Relaxed structures: Ba2PbHf3O9

In Ba2PbHf3O9 at 5 GPa, every Hf atom was replaced by Ti or Zr. Each began in the structure of Ba2PbHf3O9, and the atoms and the lattice relaxed at 5 GPa within its symmetry.

Ba2PbHf3O9 (P4/mmm), at 5 GPa, relaxed in PBE (Quantum ESPRESSO):
{"group": "P4/mmm", "cell": {"a": 4.154, "c": 12.456}, "sites": [["Ba", "2h", 0.5, 0.5, 0.1677], ["Hf", "1a", 0, 0, 0], ["Hf", "2g", 0, 0, 0.3354], ["O", "1b", 0, 0, 0.5], ["O", "2f", 0, 0.5, 0], ["O", "2g", 0, 0, 0.1675], ["O", "4i", 0, 0.5, 0.3347], ["Pb", "1d", 0.5, 0.5, 0.5]]}

Ba2PbTi3O9 (P4/mmm), at 5 GPa, relaxed in r2SCAN (VASP):
{"group": "P4/mmm", "cell": {"a": 3.946, "c": 11.825}, "sites": [["Ba", "2h", 0.5, 0.5, 0.1683], ["O", "1b", 0, 0, 0.5], ["O", "2f", 0, 0.5, 0], ["O", "2g", 0, 0, 0.168], ["O", "4i", 0, 0.5, 0.3366], ["Pb", "1d", 0.5, 0.5, 0.5], ["Ti", "1a", 0, 0, 0], ["Ti", "2g", 0, 0, 0.3363]]}

Ba2PbTi3O9 (P4/mmm), at 5 GPa, relaxed in PBE (Quantum ESPRESSO):
{"group": "P4/mmm", "cell": {"a": 3.971, "c": 11.898}, "sites": [["Ba", "2h", 0.5, 0.5, 0.1684], ["O", "1b", 0, 0, 0.5], ["O", "2f", 0, 0.5, 0], ["O", "2g", 0, 0, 0.168], ["O", "4i", 0, 0.5, 0.3367], ["Pb", "1d", 0.5, 0.5, 0.5], ["Ti", "1a", 0, 0, 0], ["Ti", "2g", 0, 0, 0.3364]]}

Ba2PbZr3O9 (P4/mmm), at 5 GPa, relaxed in r2SCAN (VASP):
{"group": "P4/mmm", "cell": {"a": 4.153, "c": 12.452}, "sites": [["Ba", "2h", 0.5, 0.5, 0.1677], ["O", "1b", 0, 0, 0.5], ["O", "2f", 0, 0.5, 0], ["O", "2g", 0, 0, 0.1675], ["O", "4i", 0, 0.5, 0.3349], ["Pb", "1d", 0.5, 0.5, 0.5], ["Zr", "1a", 0, 0, 0], ["Zr", "2g", 0, 0, 0.3354]]}

Ba2PbZr3O9 (P4/mmm), at 5 GPa, relaxed in PBE (Quantum ESPRESSO):
{"group": "P4/mmm", "cell": {"a": 4.174, "c": 12.515}, "sites": [["Ba", "2h", 0.5, 0.5, 0.1677], ["O", "1b", 0, 0, 0.5], ["O", "2f", 0, 0.5, 0], ["O", "2g", 0, 0, 0.1676], ["O", "4i", 0, 0.5, 0.3347], ["Pb", "1d", 0.5, 0.5, 0.5], ["Zr", "1a", 0, 0, 0], ["Zr", "2g", 0, 0, 0.3355]]}
